Relaxed structures: InAl3Sb4

One point defect at a time was put into InAl3Sb4: In-on-Al antisite (site 2 of 2); Sb vacancy (next to 4 Al); Li interstitial. The perfect cell has 32 atoms. Its lattice was held, and the atoms relaxed.

A neutral In-on-Al antisite (site 2 of 2) in InAl3Sb4 (Pmm2), 32-atom cell, relaxed in PBE (VASP):
{"group": "Fmm2", "cell": {"a": 17.911, "b": 17.927, "c": 12.617}, "sites": [["Al", "4a", 0, 0, 0.2503], ["Al", "8c", 0, 0.2483, 0.2501], ["Al", "16e", 0.1224, 0.126, 0.4982], ["Al", "16e", 0.1226, 0.1257, 0.0018], ["In", "4a", 0, 0, 0.7496], ["In", "8b", 0.25, 0.25, 0.2501], ["In", "8d", 0.2484, 0, 0.2499], ["Sb", "8c", 0, 0.1241, 0.1283], ["Sb", "8c", 0, 0.1308, 0.6226], ["Sb", "8d", 0.1187, 0, 0.3798], ["Sb", "8d", 0.1252, 0, 0.8853], ["Sb", "16e", 0.1198, 0.2493, 0.8785], ["Sb", "16e", 0.2493, 0.1254, 0.6135]]}

A neutral Sb vacancy (next to 4 Al) in InAl3Sb4 (Pmm2), 32-atom cell, relaxed in PBE (VASP):
{"group": "Fmm2", "cell": {"a": 17.911, "b": 17.927, "c": 12.617}, "sites": [["Al", "8c", 0, 0.1183, 0.608], ["Al", "8c", 0, 0.1244, 0.1286], ["Al", "8d", 0.1104, 0, 0.3965], ["Al", "8d", 0.1214, 0, 0.8719], ["Al", "16e", 0.1209, 0.249, 0.8722], ["In", "16e", 0.2478, 0.1235, 0.1268], ["Sb", "4a", 0, 0, 0.0032], ["Sb", "8b", 0.25, 0.25, 0.4874], ["Sb", "8c", 0, 0.2488, 0.0019], ["Sb", "8d", 0.2491, 0, 0.487], ["Sb", "16e", 0.1171, 0.1231, 0.7472], ["Sb", "16e", 0.1175, 0.1215, 0.2615]]}

A neutral Li interstitial in InAl3Sb4 (Pmm2), 32-atom cell, relaxed in PBE (VASP):
33
Lattice="8.9553 6.3087 0 -8.9553 6.3087 0 0 -6.3087 8.9634" pbc="T T T"
In 0.032 -0.001 0.037
Sb 6.609 4.65 0.027
Sb -6.598 4.673 0.01
Sb 2.338 4.67 0.003
Al -4.473 6.31 0.002
Al 4.461 6.305 0.013
Al -2.296 3.125 2.196
Al -6.648 3.154 2.243
Al 2.307 3.154 2.238
Sb -4.481 7.841 2.238
Sb 4.474 7.841 2.244
Sb 0.011 8.053 2.224
Sb 0.011 1.745 2.258
Al 6.659 3.125 2.286
In 0.032 6.308 4.445
Al -4.473 0.002 4.48
In 0.003 -0.006 4.486
Al 4.461 -0.004 4.469
Sb -2.346 4.65 4.455
Sb -6.617 4.67 4.479
Sb 2.358 4.673 4.471
Sb 6.614 4.684 4.485
Sb 0.012 -4.548 6.723
Sb -4.481 1.522 6.723
Sb 4.434 1.562 6.723
Sb -0.01 1.732 6.723
Al -2.308 3.126 6.723
Al -6.619 3.172 6.723
Al 2.245 3.195 6.723
Al 6.646 3.183 6.723
Li -2.18 6.31 6.723
Sb -2.342 -1.625 8.96
In 0.003 -0.006 8.959
